Relaxed structures: TiAu2Sn

One point defect at a time was put into TiAu2Sn: Sn vacancy; Ti-on-Sn antisite; Sn-on-Au antisite. The perfect cell has 32 atoms. Its lattice was held, and the atoms relaxed.

A neutral Sn vacancy in TiAu2Sn (P4/mmm), 32-atom cell, relaxed in r2SCAN:
{"group": "I4/mmm", "cell": {"a": 11.725, "c": 8.491}, "sites": [["Au", "16k", 0.1262, 0.3738, 0.25], ["Au", "16m", 0.1203, 0.1203, 0.2332], ["Sn", "2b", 0, 0, 0.5], ["Sn", "4c", 0, 0.5, 0], ["Sn", "8h", 0.2482, 0.2482, 0.5], ["Ti", "8i", 0, 0.2454, 0], ["Ti", "8j", 0, 0.2486, 0.5]]}

A neutral Sn vacancy in TiAu2Sn (P4/mmm), 32-atom cell, relaxed in PBEsol:
{"group": "I4/mmm", "cell": {"a": 11.632, "c": 8.435}, "sites": [["Au", "16k", 0.126, 0.374, 0.25], ["Au", "16m", 0.1206, 0.1206, 0.2342], ["Sn", "2b", 0, 0, 0.5], ["Sn", "4c", 0, 0.5, 0], ["Sn", "8h", 0.248, 0.248, 0.5], ["Ti", "8i", 0, 0.2447, 0], ["Ti", "8j", 0, 0.2484, 0.5]]}

A neutral Ti-on-Sn antisite in TiAu2Sn (P4/mmm), 32-atom cell, relaxed in r2SCAN:
{"group": "I4/mmm", "cell": {"a": 11.725, "c": 8.491}, "sites": [["Au", "16k", 0.1262, 0.3738, 0.25], ["Au", "16m", 0.1209, 0.1209, 0.2366], ["Sn", "2b", 0, 0, 0.5], ["Sn", "4c", 0, 0.5, 0], ["Sn", "8h", 0.2473, 0.2473, 0.5], ["Ti", "2a", 0, 0, 0], ["Ti", "8i", 0, 0.249, 0], ["Ti", "8j", 0, 0.2473, 0.5]]}

A neutral Ti-on-Sn antisite in TiAu2Sn (P4/mmm), 32-atom cell, relaxed in PBEsol:
{"group": "I4/mmm", "cell": {"a": 11.632, "c": 8.435}, "sites": [["Au", "16k", 0.1261, 0.3739, 0.25], ["Au", "16m", 0.1211, 0.1211, 0.2371], ["Sn", "2b", 0, 0, 0.5], ["Sn", "4c", 0, 0.5, 0], ["Sn", "8h", 0.2472, 0.2472, 0.5], ["Ti", "2a", 0, 0, 0], ["Ti", "8i", 0, 0.2479, 0], ["Ti", "8j", 0, 0.2473, 0.5]]}

A neutral Sn-on-Au antisite in TiAu2Sn (P4/mmm), 32-atom cell, relaxed in r2SCAN:
{"group": "Fmmm", "cell": {"a": 8.491, "b": 16.582, "c": 16.582}, "sites": [["Au", "4a", 0, 0, 0], ["Au", "8c", 0, 0.25, 0.25], ["Au", "8h", 0, 0.245, 0.5], ["Au", "8i", 0, 0, 0.2498], ["Au", "16m", 0, 0.1246, 0.1268], ["Au", "16m", 0, 0.1269, 0.3741], ["Sn", "4b", 0, 0, 0.5], ["Sn", "16k", 0.25, 0.1229, 0.25], ["Sn", "16o", 0.2355, 0.1302, 0], ["Ti", "16j", 0.25, 0.25, 0.1274], ["Ti", "16n", 0.2454, 0, 0.3791]]}

A neutral Sn-on-Au antisite in TiAu2Sn (P4/mmm), 32-atom cell, relaxed in PBEsol:
{"group": "Fmmm", "cell": {"a": 8.435, "b": 16.45, "c": 16.45}, "sites": [["Au", "4a", 0, 0, 0], ["Au", "8c", 0, 0.25, 0.25], ["Au", "8h", 0, 0.245, 0.5], ["Au", "8i", 0, 0, 0.2502], ["Au", "16m", 0, 0.1247, 0.1269], ["Au", "16m", 0, 0.127, 0.374], ["Sn", "4b", 0, 0, 0.5], ["Sn", "16k", 0.25, 0.1228, 0.25], ["Sn", "16o", 0.2358, 0.1301, 0], ["Ti", "16j", 0.25, 0.25, 0.1273], ["Ti", "16n", 0.2459, 0, 0.3792]]}
